Crystal record: ZnReO3 (R-3)

This crystal was built from CoMnO3 (R-3) by replacing Co by Zn, then replacing Mn by Re.

Method
Our DFT code relaxed the cell in r2SCAN, with our DFT code's soft PAW datasets, plane waves to 500 eV, Gaussian smearing of 0.1 eV. That geometry also served for G0W0@r2SCAN (VASP).

Computing times, on virtual CPUs of a shared AMD EPYC server
Method | k-points | One run
r2SCAN (our DFT code) | 8×8×8 | 65 s on 1 CPU
r2SCAN+rVV10 (our DFT code) | 8×8×8 | 35 s on 1 CPU
DSH (our DFT code) | 5×5×5 | 46 s on 2 CPUs
HSE06 (our DFT code) | 8×8×8 | 37 s on 8 CPUs
G0W0@r2SCAN (VASP) | 4×4×4 | not given
evGW@r2SCAN (VASP) | 3×3×3 | not given
One run is the wall time to compute the 10-atom cell from scratch, at fixed geometry with those k-points, plus any analysis of its bands, orbitals and charges, which differs between methods. One run of DSH (our DFT code) leaves out the run for its permittivity.

A machine-learned potential finds that this structure, once disturbed, distorts and gains at least 56 meV per atom. The G0W0@r2SCAN gap is rough, as its basis and k-mesh aren't fully converged. Spin-orbit coupling is left out of the properties listed below, though the crystal holds Re.

Structure
data_ZnReO3
_symmetry_space_group_name_H-M 'R-3'
_symmetry_Int_Tables_number 148
_cell_length_a 4.748
_cell_length_b 4.748
_cell_length_c 15.832
_cell_angle_alpha 90
_cell_angle_beta 90
_cell_angle_gamma 120
loop_
_atom_site_label
_atom_site_fract_x
_atom_site_fract_y
_atom_site_fract_z
O1 0.3225 0.0009 0.2523
Re1 0 0 0.3377
Zn1 0 0 0.1515

Properties
Band gap (eV): r2SCAN gives 0.80, G0W0@r2SCAN gives 1.23
Formation energy (eV/atom): r2SCAN gives −1.476
Volume per atom (Å³): r2SCAN gives 10.30

In r2SCAN the gap is nearly direct; the valence edge is mainly Re d and O p; the conduction edge is mainly Re d and O p. evGW@r2SCAN tends to overestimate gaps. The self-consistent evGW@r2SCAN in the program VASP gives a band gap of 1.38 eV. GAM in the program VASP disagrees on the formation energy, giving −0.917 eV/atom. The machine-learned potential SevenNet-0 disagrees on the volume per atom, giving 11.07 Å³.

Stability
At 0 K, r2SCAN finds no imaginary vibration at the zone centre, though the machine-learned potential SevenNet-0 finds it unstable, with imaginary vibration at the zone centre (down to 133i cm⁻¹).